Relaxed structures: HfNb2VC4

One point defect at a time was put into HfNb2VC4: V vacancy; Nb vacancy (site 1 of 2). The perfect cell has 32 atoms. Its lattice was held, and the atoms relaxed.

A neutral Nb vacancy (site 1 of 2) in HfNb2VC4 (R3m), 32-atom cell, relaxed in PBE (GPAW):
{"group": "R3m", "cell": {"a": 6.304, "c": 30.711}, "sites": [["C", "3a", 0, 0, 0.1231], ["C", "3a", 0, 0, 0.3726], ["C", "3a", 0, 0, 0.6221], ["C", "3a", 0, 0, 0.8808], ["C", "9b", 0.0008, 0.5004, 0.1239], ["C", "9b", 0.0009, 0.5004, 0.6225], ["C", "9b", 0.0036, 0.5018, 0.8805], ["C", "9b", 0.0055, 0.5028, 0.374], ["Hf", "3a", 0, 0, 0.5037], ["Hf", "9b", 0.0001, 0.5001, 0.5026], ["Nb", "3a", 0, 0, 0.75], ["Nb", "9b", 0.0012, 0.5006, 0.9969], ["Nb", "9b", 0.0047, 0.5023, 0.7465], ["V", "3a", 0, 0, 0.2489], ["V", "9b", 0.1734, 0.3468, 0.5872]]}
